Relaxed structures: BaSiTe3

Films of BaSiTe3 were cut with (001) or (010) faces. Each has the bulk's composition, and bare surfaces. Indices refer to the conventional cell of the ordered crystal (P-1). The in-plane lattice was held at the bulk's, and all atoms relaxed.

BaSiTe3 (P-1), relaxed in HSE06 (VASP):
{"group": "P-1", "cell": {"a": 5.843, "b": 8.156, "c": 8.184, "alpha": 77.93, "beta": 83.97, "gamma": 86.92}, "sites": [["Ba", "2i", 0.2227, 0.1398, 0.1845], ["Si", "2i", 0.0033, 0.3272, 0.6527], ["Te", "2i", 0.2047, 0.6028, 0.6131], ["Te", "2i", 0.2325, 0.7325, 0.0728], ["Te", "2i", 0.2714, 0.0877, 0.6213]]}

The (001) surface of BaSiTe3 (P-1), 7.9 Å film, relaxed in HSE06 (VASP):
10
Lattice="8.1553 -0.1274 0 -0.2216 5.8395 0 0 0 19.7588" pbc="T T F"
Te 4.761 4.114 6.45
Ba 1.692 4.021 8.085
Te 7.878 0.824 8.17
Si 5.461 5.45 8.339
Te 3.709 1.013 9.189
Te 5.65 4.157 10.57
Si 3.677 5.559 11.419
Te 1.482 4.346 11.588
Ba 7.668 1.148 11.673
Te 4.598 1.055 13.309

The (001) surface of BaSiTe3 (P-1), 7.9 Å film, relaxed in PBEsol (Quantum ESPRESSO):
10
Lattice="7.8148 -0.0179 0 -0.1367 5.6894 0 0 0 19.7588" pbc="T T F"
Te 4.726 3.942 6.488
Ba 1.667 3.958 8.076
Te 7.604 1.001 8.196
Si 5.335 5.375 8.35
Te 3.5 1.103 9.183
Te 5.537 4.058 10.576
Si 3.566 5.475 11.409
Te 1.434 4.161 11.563
Ba 7.371 1.203 11.682
Te 4.312 1.219 13.271

The (001) surface of BaSiTe3 (P-1), 7.9 Å film, relaxed in r2SCAN (VASP):
10
Lattice="8.0862 -0.0874 0 -0.1918 5.7901 0 0 0 19.7588" pbc="T T F"
Te 4.779 4.082 6.428
Ba 1.689 3.988 8.066
Te 7.809 0.896 8.156
Si 5.444 5.43 8.325
Te 3.654 1.041 9.188
Te 5.652 4.131 10.571
Si 3.67 5.531 11.434
Te 1.497 4.276 11.603
Ba 7.617 1.184 11.693
Te 4.527 1.089 13.331

The (010) surface of BaSiTe3 (P-1), 7.7 Å film, relaxed in HSE06 (VASP):
10
Lattice="5.8431 -0.1091 0 -0.7055 8.15 0 0 0 19.4844" pbc="T T F"
Te 3.945 4.758 6.324
Ba 4.123 1.68 7.927
Te 0.456 7.896 8.038
Si 5.246 5.511 8.219
Te 0.962 3.752 9.023
Te 3.976 5.622 10.461
Si -0.308 3.863 11.266
Te 4.482 1.479 11.446
Ba 0.816 7.694 11.557
Te 0.993 4.616 13.16

The (010) surface of BaSiTe3 (P-1), 7.7 Å film, relaxed in PBEsol (Quantum ESPRESSO):
10
Lattice="5.691 -0.0222 0 -0.5678 7.9938 0 0 0 19.4844" pbc="T T F"
Te 3.724 4.825 6.412
Ba 4.011 1.767 7.986
Te 0.582 7.804 8.029
Si 5.156 5.538 8.246
Te 1.06 3.669 8.983
Te 3.889 5.61 10.502
Si -0.207 3.74 11.238
Te 4.366 1.474 11.456
Ba 0.937 7.511 11.498
Te 1.224 4.453 13.072

The (010) surface of BaSiTe3 (P-1), 7.7 Å film, relaxed in r2SCAN (VASP):
10
Lattice="5.7929 -0.0462 0 -0.6108 8.1974 0 0 0 19.4844" pbc="T T F"
Te 3.948 4.865 6.311
Ba 4.082 1.766 7.935
Te 0.563 7.922 8.016
Si 5.264 5.611 8.202
Te 1.01 3.753 9.022
Te 3.989 5.739 10.462
Si -0.265 3.88 11.282
Te 4.436 1.569 11.469
Ba 0.917 7.726 11.55
Te 1.051 4.627 13.173
